Relaxed structures: Li2YSbTe4

In Li2YSbTe4, a fraction x of the Te atoms was replaced by Se. Every composition used one cell of 8 atoms with 4 of these sites, and the atoms and the lattice relaxed.

Li2YSbTe4 (P2/m), relaxed in PBEsol (our DFT code):
{"group": "P2/m", "cell": {"a": 7.32, "b": 4.278, "c": 7.461, "beta": 109.71}, "sites": [["Li", "1a", 0, 0, 0], ["Li", "1f", 0, 0.5, 0.5], ["Sb", "1g", 0.5, 0, 0.5], ["Te", "2m", 0.243, 0, 0.7455], ["Te", "2n", 0.2413, 0.5, 0.2486], ["Y", "1e", 0.5, 0.5, 0]]}

Li2YSbTe4 (P2/m), relaxed in LDA (GPAW):
{"group": "P2/m", "cell": {"a": 7.224, "b": 4.233, "c": 7.386, "beta": 109.75}, "sites": [["Li", "1a", 0, 0, 0], ["Li", "1f", 0, 0.5, 0.5], ["Sb", "1g", 0.5, 0, 0.5], ["Te", "2m", 0.2418, 0, 0.7453], ["Te", "2n", 0.2397, 0.5, 0.2478], ["Y", "1e", 0.5, 0.5, 0]]}

Li2YSbTe3Se (Pm), relaxed in PBEsol (our DFT code):
{"group": "Pm", "cell": {"a": 7.315, "b": 4.178, "c": 7.395, "beta": 111.21}, "sites": [["Li", "1a", 0.0344, 0, 0.9595], ["Li", "1b", 0.0202, 0.5, 0.5322], ["Sb", "1a", 0.5032, 0, 0.4919], ["Se", "1a", 0.253, 0, 0.7527], ["Te", "1a", 0.748, 0, 0.2618], ["Te", "1b", 0.2191, 0.5, 0.244], ["Te", "1b", 0.7523, 0.5, 0.7668], ["Y", "1b", 0.4698, 0.5, 0.9912]]}

Li2YSbTe2Se2 (P2/m), unstable to distortion according to a learned potential, relaxed in PBEsol (our DFT code):
{"group": "P2/m", "cell": {"a": 7.081, "b": 4.16, "c": 7.233, "beta": 108.96}, "sites": [["Li", "1a", 0, 0, 0], ["Li", "1f", 0, 0.5, 0.5], ["Sb", "1g", 0.5, 0, 0.5], ["Se", "2n", 0.263, 0.5, 0.2537], ["Te", "2m", 0.2279, 0, 0.7447], ["Y", "1e", 0.5, 0.5, 0]]}

Li2YSbTe2Se2 (P2/m), unstable to distortion according to a learned potential, relaxed in LDA (GPAW):
{"group": "P2/m", "cell": {"a": 6.981, "b": 4.118, "c": 7.166, "beta": 109.02}, "sites": [["Li", "1a", 0, 0, 0], ["Li", "1f", 0, 0.5, 0.5], ["Sb", "1g", 0.5, 0, 0.5], ["Se", "2n", 0.2607, 0.5, 0.2529], ["Te", "2m", 0.2267, 0, 0.7446], ["Y", "1e", 0.5, 0.5, 0]]}

Li2YSbTeSe3 (Pm), relaxed in PBEsol (our DFT code):
{"group": "Pm", "cell": {"a": 6.93, "b": 4.073, "c": 7.132, "beta": 109.74}, "sites": [["Li", "1a", 0.0017, 0, 0.0307], ["Li", "1b", 0.9846, 0.5, 0.4646], ["Sb", "1a", 0.5028, 0, 0.5093], ["Se", "1a", 0.7571, 0, 0.2461], ["Se", "1b", 0.2578, 0.5, 0.2486], ["Se", "1b", 0.7548, 0.5, 0.7528], ["Te", "1a", 0.2248, 0, 0.7387], ["Y", "1b", 0.5163, 0.5, 0.0092]]}

Li2YSbSe4 (P2/m), relaxed in PBEsol (our DFT code):
{"group": "P2/m", "cell": {"a": 6.79, "b": 4.009, "c": 6.994, "beta": 110.01}, "sites": [["Li", "1a", 0, 0, 0], ["Li", "1f", 0, 0.5, 0.5], ["Sb", "1g", 0.5, 0, 0.5], ["Se", "2m", 0.2444, 0, 0.7476], ["Se", "2n", 0.2408, 0.5, 0.2456], ["Y", "1e", 0.5, 0.5, 0]]}

Li2YSbSe4 (P2/m), relaxed in LDA (GPAW):
{"group": "P2/m", "cell": {"a": 6.699, "b": 3.971, "c": 6.93, "beta": 110.09}, "sites": [["Li", "1a", 0, 0, 0], ["Li", "1f", 0, 0.5, 0.5], ["Sb", "1g", 0.5, 0, 0.5], ["Se", "2m", 0.2428, 0, 0.7472], ["Se", "2n", 0.2389, 0.5, 0.2448], ["Y", "1e", 0.5, 0.5, 0]]}
